Relaxed structures: SnGe3Si8

In SnGe3Si8, one Si atom in 24 (site 4 of 8) was replaced by B, Al or P. All runs used one cell of 36 atoms, in which the atoms and the lattice relaxed.

SnGe3Si8 (P3m1), relaxed in PBE (GPAW):
{"group": "P3m1", "cell": {"a": 3.986, "c": 19.552}, "sites": [["Ge", "1a", 0, 0, 0.1142], ["Ge", "1a", 0, 0, 0.7515], ["Ge", "1b", "1/3", "2/3", 0.5862], ["Si", "1a", 0, 0, 0.6274], ["Si", "1b", "1/3", "2/3", 0.0732], ["Si", "1b", "1/3", "2/3", 0.4616], ["Si", "1b", "1/3", "2/3", 0.9521], ["Si", "1c", "2/3", "1/3", 0.3031], ["Si", "1c", "2/3", "1/3", 0.4236], ["Si", "1c", "2/3", "1/3", 0.7928], ["Si", "1c", "2/3", "1/3", 0.9138], ["Sn", "1a", 0, 0, 0.2505]]}

B substituting for Si (site 4 of 8) in SnGe3Si8 (P3m1), 1 in 24, relaxed in PBE (GPAW):
{"group": "P31m", "cell": {"a": 6.834, "c": 19.424}, "sites": [["B", "1a", 0, 0, 0.4265], ["Ge", "3c", 0, 0.3308, 0.5822], ["Ge", "3c", 0, 0.6657, 0.7494], ["Ge", "3c", 0, 0.6687, 0.1163], ["Si", "1a", 0, 0, 0.3206], ["Si", "1a", 0, 0, 0.791], ["Si", "1a", 0, 0, 0.9133], ["Si", "2b", "1/3", "2/3", 0.3053], ["Si", "2b", "1/3", "2/3", 0.4262], ["Si", "2b", "1/3", "2/3", 0.7916], ["Si", "2b", "1/3", "2/3", 0.9133], ["Si", "3c", 0, 0.2997, 0.4566], ["Si", "3c", 0, 0.3338, 0.9523], ["Si", "3c", 0, 0.3343, 0.0743], ["Si", "3c", 0, 0.6654, 0.6242], ["Sn", "3c", 0, 0.6783, 0.2534]]}

Al substituting for Si (site 4 of 8) in SnGe3Si8 (P3m1), 1 in 24, relaxed in PBE (GPAW):
{"group": "P31m", "cell": {"a": 6.918, "c": 19.592}, "sites": [["Al", "1a", 0, 0, 0.4266], ["Ge", "3c", 0, 0.3361, 0.5866], ["Ge", "3c", 0, 0.6652, 0.113], ["Ge", "3c", 0, 0.6675, 0.7516], ["Si", "1a", 0, 0, 0.3018], ["Si", "1a", 0, 0, 0.7929], ["Si", "1a", 0, 0, 0.9136], ["Si", "2b", "1/3", "2/3", 0.3051], ["Si", "2b", "1/3", "2/3", 0.4265], ["Si", "2b", "1/3", "2/3", 0.7923], ["Si", "2b", "1/3", "2/3", 0.9134], ["Si", "3c", 0, 0.3325, 0.0723], ["Si", "3c", 0, 0.3331, 0.9513], ["Si", "3c", 0, 0.3423, 0.462], ["Si", "3c", 0, 0.6681, 0.6274], ["Sn", "3c", 0, 0.666, 0.2493]]}

P substituting for Si (site 4 of 8) in SnGe3Si8 (P3m1), 1 in 24, spin-polarized, relaxed in PBE (GPAW):
{"group": "P31m", "cell": {"a": 6.92, "c": 19.429}, "sites": [["Ge", "3c", 0, 0.3318, 0.5853], ["Ge", "3c", 0, 0.6663, 0.751], ["Ge", "3c", 0, 0.6683, 0.1146], ["P", "1a", 0, 0, 0.4261], ["Si", "1a", 0, 0, 0.307], ["Si", "1a", 0, 0, 0.7921], ["Si", "1a", 0, 0, 0.9141], ["Si", "2b", "1/3", "2/3", 0.303], ["Si", "2b", "1/3", "2/3", 0.4233], ["Si", "2b", "1/3", "2/3", 0.7922], ["Si", "2b", "1/3", "2/3", 0.9139], ["Si", "3c", 0, 0.3338, 0.952], ["Si", "3c", 0, 0.334, 0.0739], ["Si", "3c", 0, 0.3352, 0.4604], ["Si", "3c", 0, 0.6657, 0.6259], ["Sn", "3c", 0, 0.6681, 0.2521]]}
